Relaxed structures from a DFT study of P on O's site in GeO2 (P42/mnm)

They can include metastable forms and reference structures, such as a clean host or a free molecule. Learned potentials proposed many of the starting structures, and made any amorphous part.

A periodic cell (Ge32O63P, charge +3), relaxed in r2SCAN:
96
Lattice="0 8.8233 -5.7402 8.8233 0 -5.7402 -8.8233 0 -5.7402" pbc="T T T"
O 0.897 8.047 -15.842
O -1.3 7.48 -14.367
O 3.036 7.471 -14.347
Ge 4.369 8.818 -14.332
O 0.734 3.451 -12.879
O -0.829 5.258 -12.912
Ge -2.148 6.603 -12.909
Ge 2.18 6.612 -12.906
O -3.483 7.898 -12.914
O 0.86 7.96 -12.919
O 5.251 7.957 -12.909
O -1.359 3.038 -11.485
Ge -4.415 4.42 -11.473
O -3.035 5.742 -11.478
O 1.352 5.702 -11.468
O -1.322 7.447 -11.461
O -5.77 7.477 -11.489
O 3.041 7.463 -11.47
O 7.462 7.458 -11.475
Ge -4.346 8.695 -11.459
Ge 0 8.806 -11.482
Ge 4.376 8.82 -11.474
Ge 8.719 8.787 -11.514
Ge -0.057 4.427 -11.435
Ge 4.457 4.575 -11.375
O 3.137 3.217 -11.238
O -0.824 0.898 -10.066
O 0.84 3.46 -10.056
O -5.253 5.34 -10.071
Ge -6.641 6.628 -10.053
Ge -2.21 6.579 -10.056
O 5.277 7.925 -10.078
Ge -2.231 2.216 -10.042
O -3.538 3.59 -10.037
O 5.308 3.615 -10.008
O -0.863 5.238 -10.01
O 3.598 5.365 -9.967
Ge 2.185 6.619 -10.026
Ge 6.65 6.617 -10.026
O -3.563 7.935 -10.001
O 0.851 7.962 -10.037
Ge 2.323 2.314 -9.858
O -5.724 3.165 -8.724
Ge -4.399 4.534 -8.666
Ge -0.116 8.734 -8.655
Ge 0.03 0.007 -8.629
O -3.069 1.317 -8.61
O 1.373 1.363 -8.583
O 5.671 1.371 -8.63
O 7.459 3.039 -8.599
O -1.397 3.071 -8.58
Ge -0.012 4.386 -8.578
Ge 8.766 4.417 -8.644
Ge 4.457 4.465 -8.56
O -7.483 5.723 -8.605
O -3.041 5.733 -8.582
O 1.34 5.727 -8.606
O 5.813 5.765 -8.596
O -1.377 7.419 -8.626
O 3.043 7.475 -8.59
Ge 4.476 8.7 -8.636
O 3.109 3.12 -8.486
O -5.152 0.702 -7.179
O -0.834 0.838 -7.182
O 3.523 0.853 -7.156
Ge -2.161 2.124 -7.17
Ge 6.534 2.202 -7.174
O 0.842 3.526 -7.155
O -5.264 5.265 -7.152
O -0.862 5.271 -7.166
Ge -2.207 6.63 -7.173
Ge 2.193 6.599 -7.169
O 0.823 7.972 -7.191
Ge 2.202 2.208 -7.105
Ge -5.491 2.43 -7.103
O -3.786 3.39 -7.147
O 5.278 3.575 -7.148
O 3.569 5.297 -7.148
P -7.611 1.9 -7.006
O -1.402 3.068 -5.756
O -3.103 1.331 -5.737
O 1.336 1.334 -5.694
O 5.712 1.349 -5.716
O 3.062 3.069 -5.704
Ge -0.013 4.4 -5.744
O -3.014 5.757 -5.747
O 1.329 5.756 -5.732
O -5.346 0.851 -4.36
O -0.913 0.83 -4.328
Ge -2.235 2.208 -4.302
Ge 2.2 2.207 -4.295
O 0.827 3.519 -4.288
O -0.867 5.263 -4.322
O 3.515 0.831 -4.244
O 1.16 1.361 -2.799
O -1.015 0.786 -1.49

A periodic cell (Ge32O63P, charge +5), relaxed in r2SCAN:
96
Lattice="0 8.8233 -5.7402 8.8233 0 -5.7402 -8.8233 0 -5.7402" pbc="T T T"
O 0.903 8.012 -15.823
O -1.317 7.461 -14.378
O 1.311 5.74 -14.344
Ge 4.366 8.811 -14.342
O 0.746 3.416 -12.943
O -0.866 5.242 -12.927
Ge -2.18 6.61 -12.921
Ge 2.18 6.63 -12.924
O -3.528 7.931 -12.927
O 0.872 7.981 -12.93
O 5.242 7.956 -12.919
O -1.371 3.071 -11.489
Ge -0.063 4.459 -11.451
O 1.325 5.716 -11.508
O -3.081 5.771 -11.489
O 5.734 5.775 -11.472
O -5.789 7.407 -11.489
O 3.043 7.446 -11.47
O -1.323 7.451 -11.486
Ge -4.428 8.641 -11.464
Ge 0.014 8.814 -11.491
Ge 4.364 8.812 -11.49
Ge 4.385 4.575 -11.41
O -0.855 0.854 -10.086
Ge -2.264 2.228 -10.062
O 0.874 3.499 -10.108
O -5.332 5.27 -10.081
Ge -2.212 6.609 -10.078
Ge 2.155 6.59 -10.058
O 0.855 7.954 -10.061
O 5.282 7.964 -10.071
Ge 2.313 2.29 -9.975
O -3.554 3.599 -10.048
O 5.25 3.592 -10.043
O -0.88 5.252 -10.018
O 3.49 5.272 -10.002
Ge -6.656 6.587 -10.046
Ge 6.592 6.594 -10.02
O -3.539 7.982 -10.03
Ge 8.752 4.453 -8.668
Ge -4.439 4.557 -8.68
Ge -0.078 8.69 -8.695
Ge 0.036 0.002 -8.632
O 5.73 1.343 -8.604
O 1.351 1.372 -8.638
O -1.338 3.019 -8.64
O -5.661 3.055 -8.574
O 3.091 3.074 -8.558
O 7.446 3.056 -8.616
Ge -0.005 4.389 -8.604
Ge 4.399 4.442 -8.59
O -3.085 5.778 -8.64
O 1.285 5.751 -8.616
O 5.742 5.768 -8.602
O 3.015 7.418 -8.612
O -5.779 7.454 -8.633
O -1.396 7.459 -8.593
Ge 4.389 8.65 -8.647
O -3.222 1.429 -8.521
O -5.39 0.635 -7.176
O -0.853 0.8 -7.194
O 3.516 0.846 -7.174
Ge -2.032 2.153 -7.186
Ge -4.837 2.28 -7.153
Ge 6.491 2.297 -7.18
O 0.839 3.528 -7.176
O -3.572 3.586 -7.172
O 5.239 3.599 -7.168
O -0.925 5.217 -7.183
O -5.28 5.289 -7.177
O 3.514 5.258 -7.169
Ge -2.268 6.575 -7.194
Ge 2.17 6.556 -7.178
O 0.818 7.994 -7.17
P -7.919 1.863 -7.056
Ge 2.187 2.19 -7.137
O -3.258 1.44 -5.861
O 5.75 1.336 -5.754
O -5.696 3.057 -5.753
Ge -0.008 4.394 -5.755
O -1.429 7.43 -5.767
O 1.323 1.354 -5.692
O -1.353 3.019 -5.728
O 3.069 3.049 -5.719
Ge 4.385 4.425 -5.745
O 1.272 5.772 -5.743
Ge -0.134 8.615 -5.698
O -5.342 0.827 -4.369
O -0.939 0.815 -4.329
O 3.509 0.82 -4.258
Ge -2.266 2.218 -4.303
Ge 2.232 2.229 -4.28
O 0.867 3.552 -4.276
O -0.905 5.253 -4.348
O 1.21 1.377 -2.807
O -0.675 1.043 -1.411

A periodic cell (Ge32O63P, atomic moments summing to 0.6 μB), relaxed in r2SCAN:
96
Lattice="0 8.8233 -5.7402 8.8233 0 -5.7402 -8.8233 0 -5.7402" pbc="T T T"
O 0.799 7.879 -15.743
Ge 0.001 4.43 -14.356
Ge -4.395 8.819 -14.356
O -1.359 7.449 -14.344
O 0.905 3.653 -12.946
O -0.876 5.27 -12.911
Ge -2.197 6.622 -12.904
Ge 2.216 6.622 -12.922
O -3.542 7.959 -12.912
O 0.858 7.959 -12.91
O 5.274 7.952 -12.919
P 1.1 1.449 -11.481
O -1.298 3.03 -11.481
Ge -4.401 4.412 -11.481
Ge 0.021 4.447 -11.481
O 5.734 5.741 -11.481
O -3.067 5.769 -11.482
O 1.357 5.785 -11.482
O -5.787 7.519 -11.481
O -1.34 7.477 -11.481
O 3.078 7.474 -11.482
Ge -0.005 8.815 -11.481
Ge 4.413 8.822 -11.482
O -3.526 3.564 -10.06
O -5.262 5.28 -10.061
O -0.877 5.27 -10.052
Ge -2.197 6.622 -10.059
O 0.857 7.959 -10.052
O -0.964 0.763 -9.997
Ge -2.202 2.193 -10.042
Ge 2.329 2.282 -9.951
O 5.297 3.575 -10.025
O 0.906 3.656 -10.016
O 3.566 5.281 -10.026
Ge -6.614 6.615 -10.044
Ge 2.216 6.622 -10.041
Ge 6.574 6.571 -10.012
O -3.542 7.959 -10.05
O 5.274 7.952 -10.044
O -5.716 3.087 -8.681
Ge -0.001 0 -8.594
O -3.081 1.367 -8.605
O 1.354 1.359 -8.551
O 5.741 1.368 -8.618
O -1.321 3.051 -8.621
Ge -4.39 4.428 -8.63
Ge 0.001 4.431 -8.606
Ge 4.434 4.427 -8.593
O -7.462 5.761 -8.614
O -3.078 5.755 -8.637
O 1.36 5.763 -8.609
O 5.746 5.755 -8.585
O -1.358 7.448 -8.619
O -5.755 7.489 -8.618
O 3.068 7.488 -8.604
Ge -4.395 8.82 -8.607
O 3.107 3.088 -8.541
Ge -6.492 2.28 -7.272
O -0.872 0.85 -7.168
O -5.214 0.871 -7.193
O 3.562 0.855 -7.17
Ge -2.201 2.213 -7.18
Ge 6.621 2.193 -7.18
O -3.526 3.575 -7.197
O 0.867 3.567 -7.169
O 5.298 3.564 -7.162
O -5.258 5.281 -7.197
O -0.878 5.261 -7.177
O 3.561 5.28 -7.162
Ge -2.25 6.571 -7.21
Ge 2.21 6.615 -7.178
O 0.8 7.879 -7.219
Ge 2.194 2.193 -7.146
Ge -4.386 0.005 -5.741
O 1.333 1.339 -5.741
O 5.761 1.345 -5.741
O -3.06 1.362 -5.741
O -5.668 3.117 -5.741
O -1.34 3.066 -5.741
O 3.07 3.059 -5.741
Ge -4.394 4.428 -5.741
Ge 0.003 4.409 -5.741
O 1.341 5.767 -5.741
O -1.437 7.37 -5.741
Ge -0.162 8.577 -5.741
O -0.872 0.849 -4.315
O -5.217 0.871 -4.291
O 3.563 0.854 -4.312
Ge -2.201 2.213 -4.302
Ge 2.194 2.192 -4.336
O 0.866 3.566 -4.313
O -0.878 5.261 -4.305
Ge -0.001 0 -2.888
O 1.354 1.357 -2.931
O -1.322 3.05 -2.861
O -0.965 0.762 -1.486

A periodic cell (Ge32O63P, charge +5), relaxed in HSE06:
96
Lattice="0 8.8233 -5.7402 8.8233 0 -5.7402 -8.8233 0 -5.7402" pbc="T T T"
O 0.968 7.996 -15.904
O -1.312 7.48 -14.394
O 1.337 5.742 -14.328
O 0.846 3.496 -12.899
O -0.837 5.261 -12.923
Ge -2.162 6.636 -12.904
Ge 2.182 6.621 -12.911
O -3.553 7.99 -12.912
O 0.863 7.988 -12.941
O 5.326 7.996 -12.885
O -1.377 3.095 -11.481
Ge -4.398 4.447 -11.481
Ge 0.019 4.432 -11.481
Ge 4.434 4.445 -11.481
O -3.038 5.788 -11.481
O 1.341 5.767 -11.481
O 3.038 7.439 -11.481
O -1.327 7.498 -11.481
O -5.92 7.699 -11.482
P -7.25 8.716 -11.482
Ge 4.283 8.742 -11.481
O 0.845 3.496 -10.063
O -3.576 3.599 -10.051
O 5.244 3.556 -10.057
O 3.534 5.246 -10.057
O -5.217 5.307 -10.056
Ge -2.162 6.636 -10.058
Ge 2.182 6.621 -10.051
O -3.553 7.99 -10.051
O 5.326 7.996 -10.077
O -0.86 0.951 -10.019
Ge -2.232 2.407 -9.963
O -0.838 5.261 -10.04
Ge -6.594 6.47 -9.973
Ge 6.609 6.511 -10.011
O 0.863 7.988 -10.021
Ge 2.298 2.317 -9.933
O -5.731 3.103 -8.678
Ge -4.386 0.007 -8.622
Ge -0.003 0.036 -8.598
O -3.058 1.407 -8.613
O 1.374 1.352 -8.643
O 5.766 1.407 -8.609
O -1.346 3.125 -8.571
Ge -8.812 4.408 -8.613
Ge -4.396 4.446 -8.586
Ge 0.012 4.408 -8.61
Ge 4.428 4.446 -8.636
O 1.338 5.741 -8.635
O -3.055 5.77 -8.635
O 5.769 5.77 -8.587
O -5.758 7.446 -8.61
O 3.065 7.446 -8.613
O -1.312 7.48 -8.569
O 3.092 3.103 -8.544
Ge -6.525 2.316 -7.289
Ge 6.592 2.407 -7.259
Ge 2.23 6.47 -7.25
O -5.268 0.879 -7.173
O -0.841 0.879 -7.185
O 3.571 0.851 -7.168
Ge -2.181 2.228 -7.169
O -3.579 3.556 -7.165
O 0.873 3.559 -7.18
O 5.248 3.599 -7.171
O -5.29 5.245 -7.165
O -0.819 5.276 -7.165
O 3.607 5.307 -7.166
Ge -2.215 6.511 -7.212
Ge 2.21 2.213 -7.145
O 0.968 7.995 -7.058
Ge 0.01 0.015 -5.741
Ge -4.264 0.105 -5.741
Ge 7.336 0.237 -5.741
O 1.366 1.347 -5.741
O 5.875 1.294 -5.741
O -3.016 1.395 -5.741
O -5.855 2.967 -5.741
O -1.344 3.079 -5.741
O 3.084 3.075 -5.741
Ge 0.012 4.383 -5.741
O -3.066 5.746 -5.741
O 1.424 5.746 -5.741
O -1.333 7.362 -5.741
O -5.269 0.879 -4.309
O -0.841 0.878 -4.298
O 3.571 0.851 -4.314
Ge -2.181 2.228 -4.313
Ge 2.211 2.212 -4.337
O 0.873 3.559 -4.302
O -0.819 5.276 -4.317
Ge -4.386 0.007 -2.86
Ge -0.003 0.035 -2.884
O -1.347 3.125 -2.911
O 1.374 1.352 -2.84
O -0.859 0.951 -1.463

A periodic cell (Ge32O63P, charge +4, net moment 1 μB), relaxed in HSE06:
96
Lattice="0 8.8233 -5.7402 8.8233 0 -5.7402 -8.8233 0 -5.7402" pbc="T T T"
O 0.962 7.969 -15.826
O -1.324 7.485 -14.371
O 0.845 3.477 -12.904
O -0.823 5.261 -12.917
Ge -2.169 6.633 -12.904
Ge 2.202 6.619 -12.906
O -3.582 7.975 -12.9
O 0.861 7.975 -12.921
O 5.281 7.952 -12.92
O 2.976 2.994 -11.481
O -1.359 3.065 -11.481
Ge -4.397 4.442 -11.481
Ge 0.021 4.418 -11.481
Ge 4.429 4.439 -11.481
O -3.027 5.767 -11.481
O 1.363 5.75 -11.481
O 7.408 7.432 -11.481
O -1.339 7.497 -11.481
O 3.048 7.462 -11.481
O -5.981 7.699 -11.482
P -7.473 8.739 -11.482
Ge 4.371 8.748 -11.481
O 0.844 3.477 -10.058
O -3.582 3.572 -10.059
O 5.231 3.552 -10.058
O -5.209 5.316 -10.059
O 3.549 5.257 -10.053
Ge -2.169 6.633 -10.058
Ge 2.202 6.619 -10.056
O -3.582 7.976 -10.063
Ge -2.249 2.355 -9.969
O -0.823 5.261 -10.046
Ge -6.584 6.494 -9.984
Ge 6.595 6.552 -10.016
O 0.861 7.974 -10.042
O 5.281 7.952 -10.043
O -0.887 0.987 -9.873
Ge 2.305 2.311 -9.93
O -5.737 3.118 -8.677
O 7.435 3.146 -8.653
Ge 0.003 0.028 -8.556
Ge 4.422 0.002 -8.603
O 1.401 1.343 -8.616
O -3.079 1.398 -8.592
O 5.745 1.397 -8.63
O -1.388 3.147 -8.569
Ge -4.387 4.446 -8.592
Ge 0.001 4.411 -8.602
Ge 4.437 4.446 -8.63
O -7.465 5.733 -8.589
O 1.359 5.732 -8.633
O -3.04 5.755 -8.637
O 5.783 5.755 -8.585
O -5.759 7.457 -8.605
O -1.324 7.486 -8.592
O 3.065 7.457 -8.618
O 3.087 3.118 -8.546
Ge -6.519 2.311 -7.292
Ge 6.574 2.355 -7.253
O -5.275 0.891 -7.176
O -0.837 0.889 -7.161
O 3.611 0.875 -7.151
Ge -2.196 2.231 -7.164
O -3.593 3.552 -7.165
O 0.855 3.552 -7.178
O 5.241 3.572 -7.163
O -5.275 5.257 -7.17
O -0.822 5.301 -7.165
O 3.615 5.316 -7.164
Ge 2.24 6.494 -7.239
Ge -2.228 6.552 -7.206
Ge 2.218 2.211 -7.142
O 0.961 7.968 -7.137
Ge 0.008 0.018 -5.741
Ge -4.317 0.095 -5.741
Ge 7.76 0.308 -5.741
O 6.015 1.197 -5.741
O 1.379 1.343 -5.741
O -3.035 1.382 -5.741
O -1.363 3.092 -5.741
O 3.068 3.095 -5.741
Ge 0.003 4.401 -5.741
O -3.058 5.74 -5.741
O 1.415 5.743 -5.741
O -5.275 0.891 -4.307
O -0.837 0.889 -4.322
O 3.611 0.875 -4.331
Ge -2.196 2.231 -4.318
Ge 2.218 2.211 -4.34
O 0.856 3.552 -4.304
O -0.822 5.301 -4.318
Ge 0.003 0.028 -2.927
Ge 4.422 0.002 -2.88
O 1.401 1.343 -2.866
Ge 0.001 4.41 -2.88
O -0.887 0.987 -1.609

A periodic cell (Ge32O63P, charge +3), relaxed in HSE06:
96
Lattice="0 8.8233 -5.7402 8.8233 0 -5.7402 -8.8233 0 -5.7402" pbc="T T T"
O 1.004 8.034 -15.852
O -1.303 7.457 -14.372
O 0.862 3.482 -12.907
O -0.822 5.248 -12.915
Ge -2.165 6.627 -12.909
Ge 2.202 6.619 -12.918
O -3.531 7.982 -12.922
O 0.868 7.983 -12.923
O 5.289 7.963 -12.92
O -1.332 3.032 -11.481
Ge -4.406 4.447 -11.481
Ge 0.033 4.403 -11.481
Ge 4.42 4.439 -11.481
O -3.031 5.77 -11.481
O 1.358 5.756 -11.481
O 7.385 7.433 -11.481
O -5.771 7.529 -11.481
O -1.321 7.474 -11.481
O 3.054 7.458 -11.481
Ge 4.375 8.756 -11.481
O 0.861 3.482 -10.055
O -3.574 3.58 -10.062
O 5.234 3.562 -10.061
O 3.538 5.252 -10.052
Ge -2.165 6.627 -10.053
Ge 2.31 2.266 -9.957
Ge -2.253 2.352 -9.956
O -0.822 5.248 -10.047
O -5.223 5.283 -10.044
Ge -6.541 6.563 -10.027
Ge 2.202 6.618 -10.045
Ge 6.595 6.554 -10.022
O -3.531 7.982 -10.04
O 0.868 7.982 -10.04
O 5.289 7.963 -10.042
O -0.993 0.951 -9.808
O -5.733 3.088 -8.66
O 7.441 3.148 -8.665
Ge -4.393 0.006 -8.618
Ge -0.007 0.026 -8.56
O 1.382 1.348 -8.615
O -3.121 1.43 -8.577
O 5.702 1.43 -8.646
O -1.383 3.148 -8.558
O 3.09 3.089 -8.563
Ge -8.807 4.421 -8.624
Ge -4.396 4.438 -8.591
Ge 0.017 4.421 -8.599
Ge 4.428 4.438 -8.631
O -7.464 5.772 -8.619
O -3.043 5.752 -8.632
O 1.361 5.771 -8.603
O 5.78 5.752 -8.59
O -5.73 7.458 -8.596
O -1.303 7.457 -8.59
O 3.093 7.458 -8.627
Ge -6.514 2.266 -7.265
Ge 6.571 2.352 -7.266
O -5.271 0.857 -7.177
O -0.849 0.875 -7.154
O 3.601 0.871 -7.152
Ge -2.207 2.225 -7.154
O -3.59 3.562 -7.161
O 0.865 3.559 -7.176
O 5.249 3.58 -7.16
O -5.286 5.251 -7.171
O -0.826 5.296 -7.16
O 3.601 5.283 -7.179
Ge -2.228 6.554 -7.201
Ge 2.282 6.563 -7.195
Ge 2.217 2.21 -7.147
O 1.003 8.034 -7.11
Ge -4.349 0.018 -5.741
Ge 0.007 0.014 -5.741
P -7.704 0.128 -5.741
Ge 7.766 0.33 -5.741
O 5.991 1.22 -5.741
O 1.371 1.349 -5.741
O -3.061 1.369 -5.741
O -5.821 2.994 -5.741
O -1.358 3.087 -5.741
O 3.073 3.086 -5.741
Ge 0.018 4.42 -5.741
O -3.073 5.743 -5.741
O 1.404 5.769 -5.741
O -5.271 0.857 -4.305
O -0.849 0.875 -4.329
O 3.601 0.871 -4.331
Ge -2.207 2.225 -4.329
Ge 2.217 2.21 -4.335
O 0.865 3.559 -4.306
O -0.826 5.296 -4.323
Ge -4.393 0.006 -2.864
Ge -0.007 0.026 -2.923
O 1.382 1.348 -2.868
O -0.992 0.951 -1.675

A periodic cell (Ge32O63P, charge +2, net moment 1 μB), relaxed in HSE06:
96
Lattice="0 8.8233 -5.7402 8.8233 0 -5.7402 -8.8233 0 -5.7402" pbc="T T T"
O 1.047 8.1 -15.888
O 1.352 5.797 -14.371
O -1.278 7.434 -14.382
Ge -4.37 8.82 -14.358
O 0.856 3.51 -12.918
O -0.83 5.245 -12.914
Ge -2.157 6.611 -12.913
Ge 2.21 6.612 -12.921
O -3.485 7.967 -12.93
O 0.873 7.966 -12.916
O 5.306 7.957 -12.917
O -1.327 3.018 -11.481
Ge 0.042 4.403 -11.481
Ge -4.413 4.454 -11.481
O -3.038 5.76 -11.481
O 1.364 5.755 -11.481
O 3.068 7.447 -11.481
O 7.417 7.45 -11.481
O -5.695 7.483 -11.482
O -1.308 7.454 -11.481
Ge -4.313 8.814 -11.481
Ge 4.383 8.751 -11.481
O -3.575 3.571 -10.062
O 5.249 3.561 -10.062
O 3.537 5.245 -10.051
Ge 2.257 2.174 -9.991
Ge -2.252 2.348 -9.953
O 0.855 3.511 -10.043
O -0.831 5.245 -10.048
O -5.244 5.264 -10.036
Ge 6.601 6.544 -10.025
Ge -6.541 6.597 -10.04
Ge -2.157 6.611 -10.049
Ge 2.21 6.612 -10.041
O -3.485 7.967 -10.032
O 0.874 7.966 -10.045
O 5.306 7.957 -10.045
O -1.02 0.92 -9.8
O 7.454 3.136 -8.663
Ge 0.015 0.013 -8.567
O -3.116 1.432 -8.578
O 5.708 1.433 -8.644
O -5.744 3.046 -8.628
O 3.079 3.046 -8.594
O -1.37 3.137 -8.559
Ge -8.795 4.423 -8.622
Ge -4.416 4.411 -8.587
Ge 0.028 4.424 -8.599
Ge 4.407 4.41 -8.634
O -3.046 5.74 -8.626
O 5.777 5.74 -8.595
O 1.353 5.796 -8.592
O -1.279 7.434 -8.581
O -5.715 7.455 -8.594
O 3.108 7.455 -8.628
Ge -4.37 8.82 -8.604
O 1.367 1.332 -8.547
Ge 6.571 2.347 -7.269
O -5.213 0.819 -7.183
O -0.854 0.851 -7.155
Ge -6.564 2.175 -7.231
Ge -2.195 2.216 -7.154
O -3.574 3.561 -7.16
O 0.879 3.572 -7.172
O 5.248 3.571 -7.16
O -5.287 5.245 -7.172
O -0.828 5.284 -7.156
O 3.579 5.264 -7.186
Ge -2.223 6.544 -7.197
Ge 2.282 6.596 -7.182
O 3.617 0.86 -7.148
Ge 2.225 2.205 -7.15
O 1.044 8.098 -7.075
Ge 0.01 0.007 -5.741
Ge 7.784 0.341 -5.741
P -7.674 0.355 -5.742
O 5.992 1.216 -5.74
O 1.373 1.348 -5.741
O -3.043 1.362 -5.741
O -5.804 2.99 -5.741
O -1.34 3.074 -5.741
O 3.081 3.075 -5.74
Ge -4.428 4.398 -5.741
Ge 0.031 4.422 -5.741
O -3.073 5.741 -5.741
O 1.4 5.789 -5.741
O -5.213 0.819 -4.299
O -0.854 0.851 -4.327
O 3.617 0.86 -4.333
Ge -2.195 2.216 -4.327
Ge 2.225 2.205 -4.331
O 0.879 3.572 -4.309
O -0.829 5.284 -4.325
Ge 0.015 0.012 -2.914
O 1.367 1.332 -2.932
O -1.02 0.919 -1.681

A periodic cell (Ge32O63P, charge +1), relaxed in HSE06:
96
Lattice="0 8.8233 -5.7402 8.8233 0 -5.7402 -8.8233 0 -5.7402" pbc="T T T"
O 0.722 7.801 -15.652
O 3.026 7.497 -14.359
Ge -4.368 8.818 -14.36
O -1.412 7.474 -14.326
Ge -0.002 8.812 -14.312
O 0.843 3.488 -12.897
O -0.832 5.253 -12.908
Ge -2.192 6.599 -12.9
Ge 2.22 6.613 -12.894
O -3.596 7.912 -12.883
O 0.84 7.932 -12.891
O 5.255 7.932 -12.918
O -1.357 3.051 -11.481
O 3.074 3.11 -11.481
Ge -4.428 4.434 -11.481
Ge 0.02 4.396 -11.481
O -3.033 5.731 -11.481
O 1.385 5.727 -11.481
O 7.378 7.414 -11.481
O -1.363 7.476 -11.481
O 3.063 7.481 -11.481
O -6.097 8.098 -11.481
Ge 8.541 8.729 -11.481
Ge 0.006 8.811 -11.481
Ge -2.218 2.215 -10.051
O 0.844 3.488 -10.064
O -3.586 3.564 -10.054
O -0.832 5.254 -10.055
O -5.263 5.359 -10.075
Ge -2.193 6.599 -10.062
Ge 2.22 6.613 -10.069
O -3.596 7.913 -10.079
O 0.84 7.932 -10.07
O -0.873 0.846 -10.014
Ge 2.288 2.238 -9.966
O 5.272 3.547 -10.03
O 3.592 5.29 -10.039
Ge 6.582 6.563 -10.008
O 5.255 7.931 -10.043
Ge -6.719 6.585 -9.948
O -5.77 3.114 -8.658
O 1.383 5.677 -8.676
O -2.997 1.339 -8.627
O -1.345 3.079 -8.623
O 3.054 3.114 -8.563
O 7.478 3.079 -8.599
Ge -4.409 4.431 -8.62
Ge 0.004 4.384 -8.625
Ge 4.414 4.43 -8.602
O -3.056 5.726 -8.636
O 5.767 5.726 -8.586
O -1.412 7.474 -8.636
O 3.026 7.496 -8.604
Ge -4.368 8.818 -8.602
Ge -0.002 8.811 -8.649
O 1.387 1.33 -8.543
O -7.441 5.677 -8.545
Ge -6.534 2.238 -7.256
Ge 2.104 6.584 -7.274
O 0.722 7.801 -7.31
O -0.834 0.866 -7.167
O 3.596 0.864 -7.17
O -5.029 0.985 -7.238
Ge -2.174 2.236 -7.197
Ge 2.208 2.191 -7.151
Ge 6.606 2.215 -7.171
O -3.551 3.547 -7.191
O 0.858 3.573 -7.163
O 5.237 3.564 -7.168
O -5.231 5.29 -7.183
O -0.828 5.286 -7.183
Ge -2.241 6.563 -7.214
O 3.561 5.359 -7.147
Ge 4.414 0 -5.741
Ge -4.242 0.112 -5.741
P -7.083 0.662 -5.74
O 1.368 1.334 -5.741
O 5.788 1.326 -5.741
O -2.946 1.367 -5.741
O -1.344 3.091 -5.741
O 3.048 3.08 -5.741
Ge -4.4 4.402 -5.741
Ge -0.012 4.404 -5.741
O -3.051 5.72 -5.741
O 1.413 5.835 -5.741
O -0.834 0.866 -4.315
O 3.596 0.864 -4.311
Ge -2.174 2.236 -4.286
Ge 2.208 2.191 -4.33
O 0.858 3.573 -4.318
O -0.828 5.286 -4.299
O -5.029 0.985 -4.244
O -2.997 1.339 -2.855
O 1.387 1.33 -2.938
Ge 0.004 4.384 -2.857
O -0.873 0.846 -1.468

A periodic cell (Ge32O63P, net moment 1 μB), relaxed in HSE06:
96
Lattice="0 8.8233 -5.7402 8.8233 0 -5.7402 -8.8233 0 -5.7402" pbc="T T T"
O 0.762 7.864 -15.724
O 3.046 7.494 -14.358
Ge -4.392 8.822 -14.351
O -1.385 7.461 -14.341
Ge 0.007 8.819 -14.333
O 0.855 3.603 -12.933
O -0.859 5.279 -12.912
Ge -2.201 6.624 -12.902
Ge 2.212 6.621 -12.921
O -3.551 7.942 -12.908
O 0.844 7.953 -12.904
O 5.256 7.95 -12.919
O -1.323 3.042 -11.481
O 3.113 3.173 -11.481
Ge -4.415 4.426 -11.481
Ge 0.002 4.441 -11.481
O -3.047 5.753 -11.481
O 1.369 5.762 -11.481
O 7.37 7.4 -11.481
O -5.807 7.524 -11.482
O -1.35 7.477 -11.481
O 3.058 7.479 -11.481
Ge 8.557 8.671 -11.481
Ge -0.009 8.816 -11.481
O -3.557 3.562 -10.058
O -5.257 5.291 -10.058
O -0.859 5.279 -10.05
Ge -2.201 6.624 -10.06
O -3.551 7.942 -10.054
O 0.843 7.953 -10.058
O -0.931 0.807 -10.007
Ge -2.212 2.213 -10.042
O 0.856 3.604 -10.029
O 5.274 3.565 -10.028
O 3.581 5.296 -10.026
Ge -6.637 6.625 -10.04
Ge 2.212 6.622 -10.042
Ge 6.571 6.575 -10.009
O 5.256 7.95 -10.044
Ge 2.273 2.344 -9.949
O -5.748 3.105 -8.673
O -3.049 1.36 -8.616
O 5.774 1.36 -8.606
O -1.343 3.07 -8.616
O 3.075 3.105 -8.55
O 7.48 3.07 -8.606
Ge -4.395 4.437 -8.625
Ge -0.007 4.431 -8.605
Ge 4.428 4.437 -8.597
Ge 8.816 4.431 -8.618
O -7.451 5.739 -8.603
O -3.062 5.744 -8.635
O 1.372 5.739 -8.619
O 5.761 5.744 -8.587
O -1.384 7.461 -8.622
O 3.046 7.494 -8.605
Ge -4.393 8.822 -8.612
Ge 0.007 8.819 -8.629
O 1.364 1.364 -8.543
Ge -6.55 2.343 -7.273
O -5.15 0.897 -7.208
O -0.855 0.852 -7.172
O 3.575 0.863 -7.17
Ge -2.201 2.215 -7.183
Ge 6.611 2.213 -7.18
O -3.55 3.565 -7.195
O 0.846 3.567 -7.17
O 5.266 3.562 -7.164
O -5.242 5.296 -7.197
O -0.866 5.276 -7.176
O 3.566 5.291 -7.164
Ge -2.252 6.575 -7.214
Ge 2.187 6.625 -7.183
O 0.762 7.865 -7.239
Ge 2.19 2.19 -7.143
Ge -4.365 0.017 -5.741
Ge 4.404 0.003 -5.741
P -7.337 1.072 -5.741
O 1.345 1.337 -5.741
O 5.774 1.342 -5.741
O -3.024 1.354 -5.741
O -1.354 3.074 -5.741
O 3.048 3.065 -5.741
Ge -4.393 4.432 -5.741
Ge -0.002 4.412 -5.741
O -3.073 5.739 -5.741
O 1.35 5.763 -5.741
O -5.151 0.897 -4.275
O -0.855 0.852 -4.31
O 3.575 0.863 -4.313
Ge -2.2 2.215 -4.299
Ge 2.19 2.19 -4.339
O 0.847 3.567 -4.312
O -0.866 5.276 -4.307
O 1.364 1.364 -2.939
O -0.931 0.807 -1.476
